Orthorhombic Mg2CdZn2Te5 from first principles

Mg2CdZn2Te5 was modelled from Mg2CdZn2O5 (Imm2; itself made from ZnO by substitution) by replacing O by Te.

The geometry is from r2SCAN (500 eV cutoff) under symmetry constraints. Single-point runs followed with the hybrid HSEsol. Values from PBEsol and the machine-learned potential MACE-MPA-0 follow a separate relaxation.

Computing times, on virtual CPUs of a shared Intel Xeon (Granite Rapids) server
Method | k-points | One run
r2SCAN | 5×5×5 | 3.3 min on 2 CPUs
PBEsol | 5×5×5 | 3.6 min on 1 CPU
r2SCAN+D3(BJ)-ATM | 5×5×5 | 2 min on 1 CPU
HSEsol | 3×3×3 | 2.3 min on 8 CPUs
MACE-MPA-0 | n/a | under 1 s on 1 CPU
One run is the wall time to compute the 10-atom cell from scratch, at fixed geometry with those k-points, plus any analysis of its bands, orbitals and charges, which differs between methods.

Spin-orbit coupling is left out of the properties listed below, though the crystal holds Te.

The crystal is orthorhombic, Imm2 (No. 44), with a = 4.472 Å, b = 4.477 Å, c = 31.881 Å. Its sites are Te 2b (0, 1/2, 0.0505), 2b (1/2, 0, 0.1428), 2b (0, 1/2, 0.2470), 2b (1/2, 0, 0.3508), 2b (0, 1/2, 0.4587); Mg 2a (0, 0, 0.1950), 2a (0, 0, 0.7991); Zn 2a (0, 0, 0.0045), 2a (0, 0, 0.5967); Cd 2a (0, 0, 0.4048). Mg has 4 Te at 2.78 to 2.79 Å; Zn has 4 Te at 2.67 to 2.68 Å; Cd has 4 Te at 2.82 Å.

Band gap (eV): r2SCAN gives 1.93, HSEsol gives 2.20, PBEsol gives 1.37
Formation energy (eV/atom): r2SCAN gives −0.749, PBEsol gives −0.553, MACE-MPA-0 gives −0.648
Volume per atom (Å³): r2SCAN gives 31.91, PBEsol gives 31.25, MACE-MPA-0 gives 33.01
Bulk modulus (GPa): PBEsol gives 42, MACE-MPA-0 gives 39
Harmonic-mean electron mass (m_e): r2SCAN gives 0.149, PBEsol gives 0.114
Harmonic-mean hole mass (m_e): r2SCAN gives 0.38, PBEsol gives 0.30

In r2SCAN the gap is direct; the valence edge is mainly Te p; the conduction edge is mainly Zn s and Te s.

At 0 K, r2SCAN finds no imaginary vibration at the zone centre.